Relaxed structures: Cs3BrI2

One point defect at a time was put into Cs3BrI2: Br vacancy; I vacancy; Cs vacancy (next to 4 Br, 6 Cs and 4 I). The perfect cell has 24 atoms. Its lattice was held, and the atoms relaxed.

A neutral Br vacancy in Cs3BrI2 (Cmmm), 24-atom cell, spin-polarized, relaxed in PBEsol (GPAW):
{"group": "C2/m", "cell": {"a": 10.871, "b": 18.722, "c": 10.871, "beta": 109.23}, "sites": [["Br", "2b", 0, 0.5, 0], ["Br", "4i", 0.25, 0, 0.2504], ["Cs", "4i", 0.1158, 0.5, 0.3695], ["Cs", "4i", 0.1305, 0, 0.8845], ["Cs", "8j", 0.1246, 0.339, 0.8749], ["Cs", "8j", 0.1267, 0.1607, 0.3737], ["I", "4g", 0, 0.1678, 0], ["I", "4h", 0, 0.332, 0.5], ["I", "8j", 0.2491, 0.1659, 0.7497]]}

A neutral I vacancy in Cs3BrI2 (Cmmm), 24-atom cell, spin-polarized, relaxed in PBEsol (GPAW):
23
Lattice="3.1477 -9.3609 4.4314 3.1477 9.3609 4.4314 -6.2953 0 8.8627" pbc="T T T"
Br 0.014 -0.011 2.222
Cs 3.148 -6.382 4.438
Cs 0.01 -2.991 4.426
Cs -3.145 -0.001 4.442
Cs 0.001 2.998 4.435
I 0 -6.235 6.647
I 3.148 -3.133 6.622
Br 0 0.005 6.647
I 3.17 3.152 6.646
I 0 6.234 6.647
Cs -0.01 -2.991 8.868
Cs -3.145 -0.006 8.879
Cs 3.145 -0.001 8.852
Cs -0.001 2.998 8.859
I -0.022 -6.209 11.079
Br -0.014 -0.011 11.072
I -3.148 3.134 11.078
I 0 6.228 11.103
Cs -0.011 -2.988 13.286
Cs -3.151 -0.006 13.278
Cs -0.001 2.978 13.288
Cs -3.137 6.373 13.302
Br 0 -0.003 15.51

A neutral Cs vacancy (next to 4 Br, 6 Cs and 4 I) in Cs3BrI2 (Cmmm), 24-atom cell, relaxed in PBEsol (GPAW):
{"group": "C2/m", "cell": {"a": 10.871, "b": 18.722, "c": 10.871, "beta": 109.23}, "sites": [["Br", "4i", 0.1012, 0.5, 0.8646], ["Br", "4i", 0.1342, 0, 0.3989], ["Cs", "2d", 0, 0.5, 0.5], ["Cs", "4g", 0, 0.3416, 0], ["Cs", "4h", 0, 0.161, 0.5], ["Cs", "4i", 0.2357, 0, 0.7609], ["Cs", "8j", 0.2377, 0.1462, 0.2384], ["I", "8j", 0.1246, 0.3312, 0.3766], ["I", "8j", 0.129, 0.1743, 0.87]]}
